As2OSeS (P1)

This crystal was derived from As2OS2 (P1) by replacing 50% of the S by Se in an ordered pattern.

r2SCAN+D3(BJ): meta-GGA DFT (our DFT code), gave the structure
HSE06+D3(BJ): hybrid DFT (our DFT code), relaxed for itself
rVV10: plane-wave DFT (our DFT code), relaxed for itself

Computing times, on virtual CPUs of a shared AMD EPYC server
Method | k-points | One run
r2SCAN+D3(BJ) (our DFT code) | 6×5×3 | 2.3 min on 1 CPU
r2SCAN+D3(BJ) (VASP) | 6×5×3 | not given
rVV10 (our DFT code) | 6×5×3 | 78 s on 1 CPU
r2SCAN+D4 (VASP) | 6×5×3 | not given
rMGGAC (VASP) | 6×5×3 | not given
HISS (our DFT code) | 3×3×2 | 79 s on 1 CPU
HSE06+D3(BJ) (our DFT code) | 4×3×2 | 88 s on 1 CPU
One run is the wall time to compute the 10-atom cell from scratch, at fixed geometry with those k-points, plus any analysis of its bands, orbitals and charges, which differs between methods. Semilocal runs correct the energies, forces and stresses of HSE06+D3(BJ) (our DFT code) for a coarse k-mesh, and a single run's time leaves them out.

The formation energy's elemental references include the S8 molecule. HSE06+D3(BJ) (our DFT code): In tests on layered crystals, this functional made a layer's own lattice about 1% too small, and put the layers about 3% too close. The HSE06+D3(BJ) k-mesh is coarse, which can put its gap about 0.05 eV off.

The crystal is triclinic (P1). Its primitive cell in extended XYZ format, in Å:
10
Lattice="4.3607 -0.1379 -0.0029 0.2156 5.533 0.5618 0.3878 3.0065 9.2345" pbc="T T T"
O 1.063 2.549 3.018
O 3.237 2.303 4.248
S 0.809 4.973 8.884
S 0.92 4.584 5.348
Se 2.89 5.555 2.567
Se 3.231 2.367 7.54
As 0.223 5.364 0.82
As 0.593 2.368 4.77
As 2.772 2.426 2.503
As 3.753 4.677 7.036

Band gap (eV): r2SCAN+D3(BJ) gives 0.98, HSE06+D3(BJ) gives 1.27, rVV10 gives 0.56
Formation energy (eV/atom): r2SCAN+D3(BJ) gives −0.492, HSE06+D3(BJ) gives −0.455, rVV10 gives −0.508
Volume per atom (Å³): r2SCAN+D3(BJ) gives 21.57, HSE06+D3(BJ) gives 20.26, rVV10 gives 22.01
Bulk modulus (GPa): HSE06+D3(BJ) gives 21, rVV10 gives 20

In r2SCAN+D3(BJ) the gap is indirect. The hybrid HISS in our DFT code disagrees on the band gap, giving 1.68 eV. Local-orbital PBEsol+D3(BJ) in the program SIESTA has no result, as its relaxation didn't settle in 14 steps.

At 0 K, r2SCAN+D3(BJ) finds no imaginary vibration at the zone centre.